Relaxed structures: FeAl3Si2

In FeAl3Si2, one Si atom in 8 was replaced by Zn, Sb or Bi. All runs used one cell of 24 atoms, in which the atoms and the lattice relaxed.

FeAl3Si2 (Pbcn), relaxed in LDA (CP2K):
{"group": "Pbcn", "cell": {"a": 5.959, "b": 5.961, "c": 9.303}, "sites": [["Al", "4a", 0, 0, 0], ["Al", "8d", 0.1388, 0.3685, 0.135], ["Fe", "4c", 0, 0.0132, 0.25], ["Si", "8d", 0.1646, 0.326, 0.8447]]}

Zn substituting for Si in FeAl3Si2 (Pbcn), 1 in 8, relaxed in r2SCAN (our DFT code):
24
Lattice="-0.055 -6.0683 -0.0054 -6.0705 -0.0551 0.0365 0.0572 -0.0087 -9.3402" pbc="T T T"
Al -3.827 -0.808 -8.063
Al -5.202 -3.901 -8.037
Si -2.051 -5.045 -7.892
Si -0.987 -1.972 -7.886
Fe -0.014 -6.002 -7.009
Fe -3.003 -2.986 -6.991
Si -4.037 -5.065 -6.078
Si -5.039 -2.036 -6.137
Al -0.821 -3.862 -5.939
Al -2.173 -0.816 -5.925
Al -2.995 -3.072 -4.653
Al 0.028 -0.054 -4.666
Al -5.211 -2.353 -3.35
Al -3.969 -5.241 -3.345
Si -0.947 -4.111 -3.177
Si -2.062 -1.047 -3.205
Fe -0.03 -0.174 -2.358
Fe -2.972 -3.094 -2.346
Si -4.047 -1.082 -1.472
Al -2.236 -5.259 -1.3
Zn -5.06 -4.176 -1.321
Al -0.902 -2.215 -1.267
Al -0.084 -6.056 -0.02
Al -3.094 -3.041 -0.004

Zn substituting for Si in FeAl3Si2 (Pbcn), 1 in 8, relaxed in PBEsol (our DFT code):
24
Lattice="-0.0529 -6.0452 -0.0082 -6.0499 -0.053 0.0356 0.0555 -0.0129 -9.3609" pbc="T T T"
Al -5.206 -3.863 -8.082
Al -3.802 -0.79 -8.104
Si -2.031 -5.004 -7.893
Si -0.996 -1.946 -7.891
Fe -0.012 -5.961 -7.028
Fe -2.996 -2.959 -7.009
Si -5.014 -2.01 -6.16
Si -4.035 -5.021 -6.112
Al -0.8 -3.826 -5.928
Al -2.18 -0.798 -5.916
Al -2.985 -3.064 -4.666
Al -6.019 -0.112 -4.642
Al -3.937 -5.24 -3.377
Al -5.206 -2.363 -3.381
Si -0.959 -4.12 -3.177
Si -2.042 -1.067 -3.205
Fe -2.961 -3.099 -2.352
Fe -0.03 -0.186 -2.363
Si -4.04 -1.098 -1.487
Al -2.247 -5.264 -1.279
Zn -5.031 -4.178 -1.344
Al -0.878 -2.233 -1.248
Al -0.081 -6.034 -0.025
Al -3.084 -3.032 -0.006

Zn substituting for Si in FeAl3Si2 (Pbcn), 1 in 8, relaxed in r2SCAN+rVV10 (our DFT code):
24
Lattice="-0.0544 -6.0573 -0.0064 -6.0593 -0.0545 0.0363 0.0569 -0.0101 -9.3279" pbc="T T T"
Al -3.819 -0.805 -8.056
Al -5.196 -3.891 -8.032
Si -2.045 -5.034 -7.882
Si -0.987 -1.966 -7.875
Fe -0.014 -5.99 -7.001
Fe -2.999 -2.979 -6.982
Si -4.032 -5.052 -6.072
Si -5.029 -2.031 -6.128
Al -0.818 -3.853 -5.929
Al -2.171 -0.812 -5.915
Al 0.028 -0.055 -4.66
Al -2.988 -3.067 -4.647
Al -5.202 -2.351 -3.35
Al -3.96 -5.234 -3.344
Si -0.947 -4.107 -3.174
Si -2.056 -1.049 -3.2
Fe -0.03 -0.175 -2.355
Fe -2.966 -3.091 -2.343
Si -4.041 -1.082 -1.471
Al -2.234 -5.252 -1.295
Zn -5.049 -4.17 -1.323
Al -0.895 -2.216 -1.261
Al -0.083 -6.044 -0.022
Al -3.089 -3.035 -0.005

Zn substituting for Si in FeAl3Si2 (Pbcn), 1 in 8, relaxed in HSE06 (our DFT code):
24
Lattice="-0.0523 -6.0528 -0.0058 -6.0556 -0.0524 0.042 0.0657 -0.0093 -9.3218" pbc="T T T"
Al -3.8 -0.792 -8.061
Al -5.18 -3.885 -8.013
Si -2.028 -5.02 -7.88
Si -0.985 -1.949 -7.849
Fe -0.004 -5.979 -6.993
Fe -2.986 -2.971 -6.971
Si -4.024 -5.042 -6.061
Si -5.01 -2.011 -6.134
Al -0.816 -3.855 -5.918
Al -2.174 -0.8 -5.9
Al 0.03 -0.056 -4.654
Al -2.981 -3.062 -4.638
Al -5.202 -2.349 -3.357
Al -3.946 -5.237 -3.344
Si -0.943 -4.111 -3.176
Si -2.053 -1.05 -3.189
Fe -0.029 -0.188 -2.353
Fe -2.958 -3.091 -2.338
Si -4.047 -1.098 -1.476
Al -2.217 -5.24 -1.294
Zn -5.037 -4.184 -1.322
Al -0.904 -2.207 -1.255
Al -0.087 -6.049 -0.016
Al -3.081 -3.032 0

Zn substituting for Si in FeAl3Si2 (Pbcn), 1 in 8, relaxed in LDA (CP2K):
24
Lattice="-0.0526 -5.9959 -0.0075 -5.9978 -0.0527 0.0345 0.054 -0.0118 -9.2513" pbc="T T T"
Al -5.15 -3.845 -7.975
Al -3.779 -0.797 -8.002
Si -2.021 -4.976 -7.811
Si -0.982 -1.943 -7.809
Fe -0.013 -5.922 -6.946
Fe -2.97 -2.943 -6.928
Si -4.976 -2.006 -6.082
Si -3.994 -4.995 -6.03
Al -0.805 -3.809 -5.869
Al -2.151 -0.805 -5.857
Al -2.961 -3.038 -4.612
Al -5.968 -0.11 -4.589
Al -3.916 -5.182 -3.326
Al -5.154 -2.333 -3.331
Si -2.03 -1.046 -3.177
Si -0.944 -4.072 -3.144
Fe -2.936 -3.065 -2.325
Fe -0.03 -0.176 -2.336
Si -4.001 -1.077 -1.462
Al -2.22 -5.207 -1.273
Zn -4.995 -4.129 -1.317
Al -0.881 -2.198 -1.242
Al -0.077 -5.979 -0.024
Al -3.06 -3.009 -0.007

Sb substituting for Si in FeAl3Si2 (Pbcn), 1 in 8, relaxed in r2SCAN (our DFT code):
24
Lattice="-0.0032 -6.08 0.0341 -6.0819 -0.0032 -0.0244 -0.0384 0.0538 -9.5397" pbc="T T T"
Al -2.939 -2.954 -9.488
Al -0.09 -0.109 -9.494
Al -3.923 -0.773 -8.229
Si -2.084 -5.019 -8.057
Al -5.197 -3.858 -8.075
Si -0.97 -2.011 -7.984
Fe -6.102 -5.996 -7.126
Fe -3.054 -2.95 -7.131
Si -4.023 -5.044 -6.195
Si -5.097 -1.951 -6.239
Al -0.922 -3.853 -6.058
Al -2.196 -0.793 -6.091
Al -3.093 -3.01 -4.776
Al -0.026 -6.024 -4.743
Al -3.904 -5.249 -3.482
Al -5.269 -2.172 -3.531
Si -1.07 -4.038 -3.388
Si -2.092 -0.985 -3.386
Fe -3.038 -3.045 -2.405
Fe -0.041 -0.067 -2.409
Si -4.017 -1.007 -1.512
Al -0.975 -2.121 -1.449
Al -2.168 -5.249 -1.334
Sb -5.151 -4.019 -1.291

Sb substituting for Si in FeAl3Si2 (Pbcn), 1 in 8, relaxed in PBEsol (our DFT code):
24
Lattice="-0.005 -6.0633 0.0355 -6.0619 -0.005 -0.0255 -0.0399 0.0557 -9.5495" pbc="T T T"
Al -2.942 -2.949 -9.498
Al -0.086 -0.107 -9.503
Al -3.896 -0.757 -8.262
Al -5.192 -3.833 -8.106
Si -2.06 -4.984 -8.048
Si -0.977 -1.994 -7.997
Fe -6.081 -5.967 -7.135
Fe -3.043 -2.93 -7.139
Si -5.071 -1.929 -6.256
Si -4.018 -5.013 -6.215
Al -2.193 -0.781 -6.083
Al -0.898 -3.817 -6.037
Al -3.088 -2.997 -4.781
Al -0.026 -6.007 -4.747
Al -5.271 -2.182 -3.555
Al -3.882 -5.248 -3.505
Si -1.082 -4.053 -3.371
Si -2.076 -1.001 -3.382
Fe -3.03 -3.051 -2.406
Fe -0.044 -0.078 -2.411
Si -4.017 -1.023 -1.526
Al -0.976 -2.118 -1.422
Al -2.174 -5.252 -1.305
Sb -5.136 -4.021 -1.31

Sb substituting for Si in FeAl3Si2 (Pbcn), 1 in 8, relaxed in r2SCAN+rVV10 (our DFT code):
24
Lattice="-0.0034 -6.069 0.0341 -6.0703 -0.0034 -0.0246 -0.0388 0.0537 -9.527" pbc="T T T"
Al -2.937 -2.949 -9.476
Al -0.089 -0.107 -9.482
Al -3.914 -0.769 -8.222
Al -5.188 -3.85 -8.068
Si -2.077 -5.007 -8.047
Si -0.97 -2.006 -7.977
Fe -6.09 -5.984 -7.117
Fe -3.048 -2.942 -7.122
Si -4.017 -5.032 -6.187
Si -5.086 -1.945 -6.231
Al -2.193 -0.79 -6.081
Al -0.918 -3.843 -6.047
Al -3.088 -3.003 -4.77
Al -0.026 -6.014 -4.737
Al -3.896 -5.241 -3.48
Al -5.261 -2.171 -3.529
Si -1.07 -4.035 -3.383
Si -2.086 -0.986 -3.38
Fe -3.033 -3.042 -2.401
Fe -0.04 -0.068 -2.406
Si -4.011 -1.008 -1.51
Al -0.973 -2.118 -1.441
Al -2.165 -5.241 -1.328
Sb -5.141 -4.013 -1.291

Sb substituting for Si in FeAl3Si2 (Pbcn), 1 in 8, relaxed in HSE06 (our DFT code):
24
Lattice="-0.0021 -6.0588 0.0336 -6.0548 -0.0021 -0.0194 -0.0305 0.0529 -9.52" pbc="T T T"
Al -2.911 -2.943 -9.462
Al -0.082 -0.113 -9.469
Al -3.885 -0.754 -8.23
Si -2.063 -4.993 -8.06
Al -5.156 -3.853 -8.06
Si -0.967 -1.99 -7.941
Fe -6.068 -5.971 -7.106
Fe -3.035 -2.935 -7.113
Si -4.008 -5.016 -6.163
Si -5.053 -1.922 -6.243
Al -2.194 -0.777 -6.063
Al -0.925 -3.855 -6.048
Al -3.074 -2.999 -4.763
Al -0.023 -6.004 -4.734
Al -3.891 -5.223 -3.474
Al -5.253 -2.178 -3.537
Si -1.064 -4.036 -3.383
Si -2.077 -0.992 -3.361
Fe -3.024 -3.032 -2.395
Fe -0.04 -0.071 -2.402
Si -4.009 -1.017 -1.521
Al -0.958 -2.125 -1.438
Al -2.148 -5.225 -1.322
Sb -5.115 -4.017 -1.281

Sb substituting for Si in FeAl3Si2 (Pbcn), 1 in 8, relaxed in LDA (CP2K):
24
Lattice="-0.0062 -6.0146 0.0339 -6.0145 -0.0062 -0.0255 -0.04 0.0534 -9.4401" pbc="T T T"
Al -2.914 -2.929 -9.391
Al -0.083 -0.108 -9.397
Al -3.874 -0.765 -8.159
Si -2.053 -4.96 -7.966
Al -5.147 -3.814 -8.001
Si -0.965 -1.988 -7.91
Fe -6.036 -5.929 -7.054
Fe -3.021 -2.916 -7.058
Si -5.038 -1.927 -6.177
Si -3.982 -4.988 -6.137
Al -0.904 -3.802 -5.98
Al -2.171 -0.787 -6.019
Al -0.028 -5.958 -4.694
Al -3.065 -2.977 -4.727
Al -3.863 -5.196 -3.456
Al -5.221 -2.155 -3.508
Si -2.065 -0.982 -3.351
Si -1.071 -4.007 -3.346
Fe -3.005 -3.018 -2.38
Fe -0.045 -0.072 -2.384
Si -3.979 -1.003 -1.503
Al -0.971 -2.094 -1.415
Al -2.151 -5.201 -1.303
Sb -5.102 -3.975 -1.28

Bi substituting for Si in FeAl3Si2 (Pbcn), 1 in 8, relaxed in r2SCAN (our DFT code):
24
Lattice="-0.0141 -6.1062 0.0467 -6.11 -0.0141 -0.03 -0.0472 0.0735 -9.5915" pbc="T T T"
Al -2.89 -2.943 -9.527
Al -0.118 -0.165 -9.543
Al -3.944 -0.768 -8.285
Si -2.107 -5.045 -8.106
Al -5.202 -3.888 -8.035
Si -0.957 -2.029 -7.971
Fe -6.139 -6.033 -7.153
Fe -3.061 -2.962 -7.158
Si -5.102 -1.947 -6.272
Si -4.031 -5.086 -6.2
Al -0.955 -3.893 -6.082
Al -2.208 -0.794 -6.129
Al -0.041 -6.048 -4.76
Al -3.112 -3.02 -4.801
Al -5.293 -2.177 -3.561
Al -3.965 -5.242 -3.481
Si -2.143 -0.947 -3.457
Si -1.094 -4.048 -3.412
Fe -3.062 -3.032 -2.437
Fe -0.066 -0.065 -2.446
Al -1.046 -2.073 -1.549
Si -4.041 -0.998 -1.537
Al -2.195 -5.27 -1.354
Bi -5.222 -4.001 -1.206

Bi substituting for Si in FeAl3Si2 (Pbcn), 1 in 8, relaxed in PBEsol (our DFT code):
24
Lattice="-0.0159 -6.0881 0.0494 -6.0864 -0.0159 -0.0325 -0.0509 0.0775 -9.6022" pbc="T T T"
Al -0.114 -0.159 -9.553
Al -2.897 -2.939 -9.537
Al -3.917 -0.754 -8.317
Si -2.08 -5.008 -8.09
Al -5.189 -3.865 -8.066
Si -0.961 -2.014 -7.994
Fe -6.114 -6.003 -7.163
Fe -3.047 -2.943 -7.167
Si -5.076 -1.928 -6.288
Si -4.022 -5.057 -6.219
Al -0.924 -3.848 -6.059
Al -2.199 -0.787 -6.127
Al -0.042 -6.028 -4.764
Al -3.106 -3.007 -4.807
Al -5.296 -2.186 -3.584
Al -3.945 -5.234 -3.499
Si -2.128 -0.959 -3.456
Si -1.109 -4.06 -3.394
Fe -3.055 -3.035 -2.439
Fe -0.072 -0.072 -2.448
Si -4.042 -1.011 -1.553
Al -1.055 -2.062 -1.521
Al -2.201 -5.269 -1.324
Bi -5.21 -3.998 -1.225

Bi substituting for Si in FeAl3Si2 (Pbcn), 1 in 8, relaxed in r2SCAN+rVV10 (our DFT code):
24
Lattice="-0.0143 -6.0943 0.0466 -6.0975 -0.0143 -0.0301 -0.0472 0.0734 -9.5781" pbc="T T T"
Al -2.889 -2.938 -9.514
Al -0.116 -0.161 -9.53
Al -3.934 -0.764 -8.276
Si -2.1 -5.032 -8.094
Al -5.192 -3.88 -8.028
Si -0.956 -2.024 -7.966
Fe -6.126 -6.02 -7.144
Fe -3.054 -2.954 -7.148
Si -5.091 -1.941 -6.263
Si -4.024 -5.074 -6.191
Al -0.949 -3.881 -6.07
Al -2.203 -0.792 -6.12
Al -0.041 -6.037 -4.753
Al -3.106 -3.014 -4.794
Al -5.286 -2.176 -3.558
Al -3.957 -5.233 -3.478
Si -2.136 -0.948 -3.45
Si -1.094 -4.045 -3.406
Fe -3.056 -3.029 -2.433
Fe -0.066 -0.066 -2.441
Al -1.044 -2.07 -1.539
Si -4.035 -0.999 -1.535
Al -2.192 -5.261 -1.348
Bi -5.212 -3.995 -1.207

Bi substituting for Si in FeAl3Si2 (Pbcn), 1 in 8, relaxed in HSE06 (our DFT code):
24
Lattice="-0.0121 -6.0843 0.0459 -6.0821 -0.012 -0.0242 -0.0379 0.0722 -9.5716" pbc="T T T"
Al -2.855 -2.931 -9.498
Al -0.109 -0.173 -9.517
Al -3.905 -0.747 -8.29
Si -2.085 -5.018 -8.11
Al -5.158 -3.883 -8.021
Si -0.951 -2.008 -7.921
Fe -6.102 -6.005 -7.132
Fe -3.04 -2.946 -7.137
Si -5.051 -1.913 -6.277
Si -4.017 -5.056 -6.165
Al -0.96 -3.9 -6.074
Al -2.207 -0.776 -6.101
Al -3.088 -3.011 -4.786
Al -0.038 -6.033 -4.75
Al -5.274 -2.184 -3.565
Al -3.954 -5.213 -3.471
Si -1.084 -4.046 -3.408
Si -2.132 -0.95 -3.433
Fe -3.047 -3.015 -2.427
Fe -0.067 -0.067 -2.437
Al -1.026 -2.08 -1.546
Si -4.036 -1.007 -1.543
Al -2.174 -5.245 -1.342
Bi -5.183 -4 -1.195

Bi substituting for Si in FeAl3Si2 (Pbcn), 1 in 8, relaxed in LDA (CP2K):
24
Lattice="-0.0161 -6.0396 0.0459 -6.0392 -0.0161 -0.0322 -0.0506 0.0723 -9.4891" pbc="T T T"
Al -2.873 -2.919 -9.428
Al -0.109 -0.16 -9.443
Al -3.894 -0.761 -8.21
Si -2.073 -4.982 -8.009
Al -5.153 -3.84 -7.964
Si -0.956 -2.003 -7.903
Fe -6.07 -5.962 -7.081
Fe -3.029 -2.926 -7.085
Si -5.045 -1.923 -6.21
Si -3.991 -5.026 -6.144
Al -2.181 -0.789 -6.056
Al -0.933 -3.833 -6.001
Al -3.084 -2.986 -4.751
Al -0.043 -5.979 -4.71
Al -3.917 -5.19 -3.457
Al -5.25 -2.161 -3.541
Si -1.096 -4.016 -3.369
Si -2.109 -0.95 -3.415
Fe -3.025 -3.006 -2.411
Fe -0.069 -0.072 -2.419
Al -1.036 -2.05 -1.502
Si -4.001 -0.995 -1.534
Al -2.176 -5.222 -1.321
Bi -5.169 -3.96 -1.2
